Tetragonal Ti3Au2In from first principles

The starting structure is a calculated one from the Alexandria database (agm005771550).

We optimised the atoms and lattice with plane-wave PBEsol in our DFT code, keeping the symmetry. We then ran r2SCAN (VASP) on the result. For comparison we relaxed it with the hybrid HSE06 (our DFT code) and the machine-learned potential PET-OMat-S.

Computing times, on virtual CPUs of a shared Intel Xeon server
Method | k-points | One run
PBEsol (our DFT code) | 14×14×3 | 2.1 min on 1 CPU
r2SCAN (VASP) | 14×14×3 | not given
HSE06 (our DFT code) | 11×11×3 | 72 s on 8 CPUs
PET-OMat-S | n/a | under 1 s on 1 CPU
PBEsol+DMFT (w2dynamics) | 16×16×4 | not given
One run is the wall time to compute the 6-atom cell from scratch, at fixed geometry with those k-points, plus any analysis of its bands, orbitals and charges, which differs between methods. DMFT's k-points and times are for primitive cells, which can have fewer atoms, and one run covers its bands and all the iterations of its loop.

HSE06 tends to make a metal's bands too wide and its moments too large, so a GGA is often nearer to measurement. The density of states is a broadened average over interpolated bands, and can be 20% or more from the value at the Fermi level itself. The spins were started parallel, and another order may lie lower.

The crystal is tetragonal (P4/mmm). Its primitive cell in extended XYZ format, in Å:
6
Lattice="2.9299 0 0 0 2.9299 0 0 0 11.9095" pbc="T T T"
Ti 0 0 0
Ti 0 0 3.82
Ti 0 0 8.089
In 1.465 1.465 5.955
Au 1.465 1.465 1.927
Au 1.465 1.465 9.982

At 0 K, PET-OMat-S finds no imaginary vibration in a supercell of 24 atoms.

Formation energy (eV/atom): PBEsol gives −0.348, PET-OMat-S gives −0.312
Spin moment per atom (μB): PBEsol gives 0.07, HSE06 gives 0.48, r2SCAN gives 0.45
Volume per atom (Å³): PBEsol gives 17.04, PET-OMat-S gives 17.80
Bulk modulus (GPa): PET-OMat-S gives 115
Density of states at E_F (states/eV per atom): PBEsol gives 1.14, HSE06 gives 0.51, r2SCAN gives 0.70

It has no band gap in PBEsol, and the states at the Fermi level are mainly Ti d. It has none in HSE06 either. With 18×18×5 k-points in place of 14×14×3, PBEsol gives a spin moment per atom of 0.02 μB. r2SCAN-L in the program VASP has no result, as it failed a test of convergence. Dynamical mean-field theory (PBEsol+DMFT in w2dynamics; U = 3.7 eV and J = 0.57 eV on Ti d) describes the paramagnet at 600 K. Such results depend on U and J. The paramagnet is a Fermi liquid. It has a mass enhancement of 1.4 and no large unscreened d moment.